Relaxed structures: Pb3SnI8

Sheets with different numbers of layers were taken from layered Pb3SnI8, stacked as in the bulk. Each sheet stands free in vacuum, and its atoms and in-plane lattice relaxed.

A sheet of Pb3SnI8 (P2/m), 1 layer, relaxed in PBE+D3(BJ) (VASP):
12
Lattice="4.5334 0 0 0 15.6828 0 0 0 16.8125" pbc="T T F"
I 2.267 1.258 6.528
I 0 5.222 6.491
I 2.267 9.162 6.496
I 0 13.112 6.511
Sn 0 0 8.406
Pb 2.267 3.9 8.402
Pb 0 7.841 8.406
Pb 2.267 11.783 8.411
I 0 2.571 10.301
I 2.267 6.521 10.316
I 0 10.461 10.321
I 2.267 14.424 10.284

A sheet of Pb3SnI8 (P2/m), 2 layers, relaxed in PBE+D3(BJ) (VASP):
24
Lattice="4.5343 0 0 0 15.6854 0 0 0 23.8634" pbc="T T F"
I 2.267 1.25 6.525
I 0 5.224 6.479
I 2.267 9.167 6.494
I 0 13.117 6.51
Sn 0 -0.001 8.405
Pb 2.267 3.899 8.386
Pb 0 7.84 8.397
Pb 2.267 11.787 8.408
I 0 2.579 10.283
I 2.267 6.516 10.298
I 0 10.46 10.305
I 2.267 14.428 10.28
I 0 0.033 13.58
I 2.267 3.869 13.584
I 0 7.837 13.559
I 2.267 11.781 13.566
Sn 0 2.612 15.459
Pb 2.267 6.51 15.456
Pb 0 10.457 15.466
Pb 2.267 14.398 15.478
I 2.267 1.361 17.338
I 0 5.18 17.353
I 2.267 9.13 17.369
I 0 13.073 17.384
